Relaxed structures: ScGe2NbO8

In ScGe2NbO8, a fraction x of the Nb atoms was replaced by Ta. Every composition used one cell of 24 atoms with 2 of these sites, and the atoms and the lattice relaxed.

ScGe2TaO8 (I-4), relaxed in PBEsol (VASP):
{"group": "I-4", "cell": {"a": 4.798, "c": 10.386}, "sites": [["Ge", "2a", 0, 0, 0], ["Ge", "2c", 0, 0.5, 0.25], ["O", "8g", 0.1728, 0.2304, 0.3369], ["O", "8g", 0.1861, 0.7276, 0.9212], ["Sc", "2d", 0, 0.5, 0.75], ["Ta", "2b", 0, 0, 0.5]]}
